Relaxed structures: AuTe2I

A uniaxial stress strained AuTe2I along [010]. Positive strain is tensile. The atoms and the rest of the lattice relaxed, so that the only stress is the imposed one.

AuTe2I (Pmma), -0.8% uniaxial strain along [010], relaxed in r2SCAN (VASP):
{"group": "Pmma", "cell": {"a": 13.025, "b": 4.059, "c": 4.817}, "sites": [["Au", "2c", 0, 0, 0.5], ["I", "2e", 0.25, 0, 0.2751], ["Te", "4j", 0.0794, 0.5, 0.8037]]}

AuTe2I (Pmma), -0.8% uniaxial strain along [010], relaxed in PBEsol (VASP):
{"group": "Pmma", "cell": {"a": 12.421, "b": 4.041, "c": 4.749}, "sites": [["Au", "2c", 0, 0, 0.5], ["I", "2e", 0.25, 0, 0.2628], ["Te", "4j", 0.084, 0.5, 0.8031]]}

AuTe2I (Pmma), -1.6% uniaxial strain along [010], relaxed in r2SCAN (VASP):
{"group": "Pmma", "cell": {"a": 13.061, "b": 4.026, "c": 4.829}, "sites": [["Au", "2c", 0, 0, 0.5], ["I", "2e", 0.25, 0, 0.279], ["Te", "4j", 0.0795, 0.5, 0.8048]]}

AuTe2I (Pmma), -1.6% uniaxial strain along [010], relaxed in PBEsol (VASP):
{"group": "Pmma", "cell": {"a": 12.457, "b": 4.009, "c": 4.763}, "sites": [["Au", "2c", 0, 0, 0.5], ["I", "2e", 0.25, 0, 0.2665], ["Te", "4j", 0.0841, 0.5, 0.8043]]}

AuTe2I (Pmma), -2.4% uniaxial strain along [010], relaxed in r2SCAN (VASP):
{"group": "Pmma", "cell": {"a": 13.096, "b": 3.993, "c": 4.843}, "sites": [["Au", "2c", 0, 0, 0.5], ["I", "2e", 0.25, 0, 0.2829], ["Te", "4j", 0.0797, 0.5, 0.8059]]}

AuTe2I (Pmma), -2.4% uniaxial strain along [010], relaxed in PBEsol (VASP):
{"group": "Pmma", "cell": {"a": 12.493, "b": 3.976, "c": 4.777}, "sites": [["Au", "2c", 0, 0, 0.5], ["I", "2e", 0.25, 0, 0.2704], ["Te", "4j", 0.0842, 0.5, 0.8057]]}

AuTe2I (Pmma), -2.4% uniaxial strain along [010], other dimensions held, relaxed in r2SCAN (VASP):
{"group": "Pmma", "cell": {"a": 12.989, "b": 3.993, "c": 4.805}, "sites": [["Au", "2c", 0, 0, 0.5], ["I", "2e", 0.25, 0, 0.2813], ["Te", "4j", 0.0807, 0.5, 0.8064]]}

AuTe2I (Pmma), -2.4% uniaxial strain along [010], other dimensions held, relaxed in PBEsol (VASP):
{"group": "Pmma", "cell": {"a": 12.385, "b": 3.976, "c": 4.736}, "sites": [["Au", "2c", 0, 0, 0.5], ["I", "2e", 0.25, 0, 0.2693], ["Te", "4j", 0.0854, 0.5, 0.8061]]}
